Relaxed structures: CoFePt3Ni3

In CoFePt3Ni3, every Co atom was replaced by Ti, Cr or Pd. Each began in the structure of CoFePt3Ni3, and the atoms and the lattice relaxed within its symmetry.

TiFePt3Ni3 (P-4m2), held on the lattice of CoFePt3Ni3, spin-polarized, relaxed in PBE (Quantum ESPRESSO):
{"group": "P-4m2", "cell": {"a": 3.712, "c": 7.537}, "sites": [["Fe", "1d", 0, 0, 0.5], ["Ni", "1c", 0.5, 0.5, 0.5], ["Ni", "2g", 0, 0.5, 0.2628], ["Pt", "1b", 0.5, 0.5, 0], ["Pt", "2g", 0, 0.5, 0.7375], ["Ti", "1a", 0, 0, 0]]}
